Relaxed structures: CoPtSi2

Biaxial strain was applied to CoPtSi2 in the (001) plane. Positive strain is tensile. Indices refer to the conventional cell of the ordered crystal (Pmc21). The atoms and the rest of the lattice relaxed, so that the only stress is the imposed one.

CoPtSi2 (Pmc21), +0.75% biaxial strain in the (001) plane, relaxed in PBEsol (GPAW):
{"group": "Pmc2_1", "cell": {"a": 3.398, "b": 5.951, "c": 5.243}, "sites": [["Co", "2a", 0, 0.0466, 0.5056], ["Pt", "2b", 0.5, 0.4358, 0.5024], ["Si", "2a", 0, 0.3042, 0.1772], ["Si", "2b", 0.5, 0.1428, 0.8147]]}

CoPtSi2 (Pmc21), +1.5% biaxial strain in the (001) plane, relaxed in PBEsol (GPAW):
{"group": "Pmc2_1", "cell": {"a": 3.424, "b": 5.995, "c": 5.216}, "sites": [["Co", "2a", 0, 0.045, 0.5054], ["Pt", "2b", 0.5, 0.4359, 0.5031], ["Si", "2a", 0, 0.3049, 0.1777], ["Si", "2b", 0.5, 0.1422, 0.8138]]}

CoPtSi2 (Pmc21), +2.25% biaxial strain in the (001) plane, relaxed in PBEsol (GPAW):
{"group": "Pmc2_1", "cell": {"a": 3.449, "b": 6.039, "c": 5.191}, "sites": [["Co", "2a", 0, 0.0434, 0.5051], ["Pt", "2b", 0.5, 0.4361, 0.5038], ["Si", "2a", 0, 0.3055, 0.1783], ["Si", "2b", 0.5, 0.1414, 0.8127]]}

CoPtSi2 (Pmc21), +2.25% biaxial strain in the (001) plane, other dimensions held, relaxed in PBEsol (GPAW):
{"group": "Pmc2_1", "cell": {"a": 3.449, "b": 6.039, "c": 5.275}, "sites": [["Co", "2a", 0, 0.0434, 0.5039], ["Pt", "2b", 0.5, 0.4365, 0.5044], ["Si", "2a", 0, 0.3054, 0.1793], ["Si", "2b", 0.5, 0.1427, 0.8124]]}
